Computed properties of Ta2MoGe2Si4 (C222)

This crystal was derived from Ti2MoGe2Si4 (C222; itself made from Ti2MoSi6 by substitution) by replacing Ti by Ta.

The geometry is from r2SCAN (VASP, 500 eV cutoff) under symmetry constraints. Values from PBEsol (GPAW) and the machine-learned potential PET-OMat-S follow a separate relaxation.

Computing times, on virtual CPUs of a shared Intel Xeon server
Method | k-points | One run
r2SCAN (VASP) | 8×8×5 | not given
r2SCAN (GPAW) | 8×8×5 | 2.8 min on 8 CPUs
PBEsol (GPAW) | 8×8×5 | 3.1 min on 2 CPUs
SCAN (VASP) | 8×8×5 | not given
mBEEF (VASP) | 8×8×5 | not given
PET-OMat-S | n/a | under 1 s on 1 CPU
One run is the wall time to compute the 9-atom cell from scratch, at fixed geometry with those k-points, plus any analysis of its bands, orbitals and charges, which differs between methods.

The density of states is a broadened average over interpolated bands, and can be 20% or more from the value at the Fermi level itself.

The crystal is orthorhombic (C222). Its primitive cell in JSON:
{"lattice_angstrom": [[0.0, -4.1901, 2.3874], [0.0, 4.1901, 2.3874], [-6.5803, 0.0, 0.0]], "species": ["Si", "Si", "Si", "Si", "Ta", "Ta", "Ge", "Ge", "Mo"], "fractional": [[0.1698, 0.3188, 0.6661], [0.6812, 0.8302, 0.3339], [0.8302, 0.6812, 0.6661], [0.3188, 0.1698, 0.3339], [0.5, 0.0, 0.6576], [0.0, 0.5, 0.3424], [0.1635, 0.8365, 0.0], [0.8365, 0.1635, 0.0], [0.5, 0.5, 0.0]]}

Method | Formation energy (eV/atom) | Volume per atom (Å³) | Bulk modulus (GPa) | Density of states at E_F (states/eV per atom)
r2SCAN | −0.319 | 14.63 | n/a | 0.21
PBEsol | −0.458 | 14.52 | n/a | 0.26
PET-OMat-S | −0.352 | 14.91 | 177 | n/a

It has no band gap in r2SCAN, and the states at the Fermi level are mainly Ta d and Mo d.

At 0 K, PET-OMat-S finds no imaginary vibration in a supercell of 72 atoms.